Crystal record: ZrSi5Ge5C (Cm)

ZrSi5Ge5C was derived from SnSi5Ge6 (Cm; itself made from SiGe by substitution) by replacing 16.7% of the Ge by C in an ordered pattern, then replacing Sn by Zr.

Method
We optimised the atoms and lattice with plane-wave PBEsol in GPAW, keeping the symmetry. We then ran LAK (VASP) on the result. For comparison we relaxed it with the machine-learned potential PET-OMAD-S.

Computing times, on virtual CPUs of a shared server
Method | k-points | One run
PBEsol (GPAW) | 8×8×3 | 4 min on 8 CPUs
LAK (VASP) | 8×8×3 | not given
PET-OMAD-S | n/a | under 1 s on 1 CPU
One run is the wall time to compute the 12-atom cell from scratch, at fixed geometry with those k-points, plus any analysis of its bands, orbitals and charges, which differs between methods.

The formation energy's elemental references include diamond-cubic C.

Properties
Method | Band gap (eV) | Formation energy (eV/atom) | Volume per atom (Å³) | Bulk modulus (GPa)
PBEsol | 0.00 | 0.072 | 19.83 | n/a
PET-OMAD-S | n/a | 0.050 | 20.07 | 86
LAK | 0.26 | n/a | n/a | n/a

It has no band gap in PBEsol. The tight-binding model GFN1-xTB has no result, as it failed a test of convergence.

Stability
At 0 K, PET-OMAD-S finds no imaginary vibration in a supercell of 48 atoms. In PBEsol it is unstable against its elements.

Structure
{"space_group": "Cm (No. 8)", "abc_angstrom": [12.105, 3.901, 11.199], "angles": [90, 115.87, 90], "sites": [["Si", "2a", 0.0237, 0, 0.0377], ["Si", "2a", 0.9832, 0, 0.4743], ["Si", "2a", 0.333, 0, 0.6864], ["Si", "2a", 0.6573, 0, 0.8301], ["Si", "2a", 0.3136, 0, 0.1646], ["C", "2a", 0.168, 0, 0.194], ["Ge", "2a", 0.8154, 0, 0.557], ["Ge", "2a", 0.1414, 0, 0.6998], ["Ge", "2a", 0.4998, 0, 0.9023], ["Ge", "2a", 0.829, 0, 0.0453], ["Ge", "2a", 0.5142, 0, 0.3625], ["Zr", "2a", 0.7214, 0, 0.2961]]}